Relaxed structures: Cu2FeSnS4

In Cu2FeSnS4, one Sn atom in 4 was replaced by Sb or Bi. All runs used one cell of 32 atoms, in which the atoms and the lattice relaxed.

Cu2FeSnS4 (Fmm2), spin-polarized, relaxed in PBEsol (GPAW):
{"group": "Fmm2", "cell": {"a": 7.624, "b": 7.625, "c": 10.533}, "sites": [["Cu", "8b", 0.25, 0.25, 0.2496], ["Fe", "4a", 0, 0, 0.0007], ["S", "8c", 0, 0.2309, 0.8675], ["S", "8d", 0.2321, 0, 0.1327], ["Sn", "4a", 0, 0, 0.4996]]}

Sb substituting for Sn in Cu2FeSnS4 (Fmm2), 1 in 4, spin-polarized, relaxed in PBEsol (GPAW):
{"group": "Imm2", "cell": {"a": 7.655, "b": 15.285, "c": 10.516}, "sites": [["Cu", "8e", 0.2489, 0.3755, 0.2509], ["Cu", "8e", 0.2497, 0.1258, 0.2498], ["Fe", "2a", 0, 0, 0.9993], ["Fe", "2b", 0, 0.5, 0.9976], ["Fe", "4d", 0, 0.25, 0.4992], ["S", "4c", 0.2192, 0.5, 0.1351], ["S", "4c", 0.2298, 0, 0.1335], ["S", "4d", 0, 0.1152, 0.866], ["S", "4d", 0, 0.1379, 0.3646], ["S", "4d", 0, 0.3659, 0.3687], ["S", "4d", 0, 0.3835, 0.866], ["S", "8e", 0.2299, 0.2491, 0.6323], ["Sb", "2a", 0, 0, 0.5025], ["Sn", "2b", 0, 0.5, 0.502], ["Sn", "4d", 0, 0.2495, 0.0003]]}

Bi substituting for Sn in Cu2FeSnS4 (Fmm2), 1 in 4, spin-polarized, relaxed in PBEsol (GPAW):
{"group": "Imm2", "cell": {"a": 7.661, "b": 15.379, "c": 10.537}, "sites": [["Bi", "2a", 0, 0, 0.4947], ["Cu", "8e", 0.247, 0.3734, 0.7476], ["Cu", "8e", 0.2497, 0.3754, 0.2528], ["Fe", "2a", 0, 0, 0.0001], ["Fe", "2b", 0, 0.5, 0.0005], ["Fe", "4d", 0, 0.251, 0.498], ["S", "4c", 0.2181, 0.5, 0.1398], ["S", "4c", 0.2303, 0, 0.1345], ["S", "4d", 0, 0.1156, 0.8689], ["S", "4d", 0, 0.1446, 0.3562], ["S", "4d", 0, 0.3671, 0.3701], ["S", "4d", 0, 0.3848, 0.8671], ["S", "8e", 0.2277, 0.2475, 0.6322], ["Sn", "2b", 0, 0.5, 0.5029], ["Sn", "4d", 0, 0.2506, 0.0013]]}
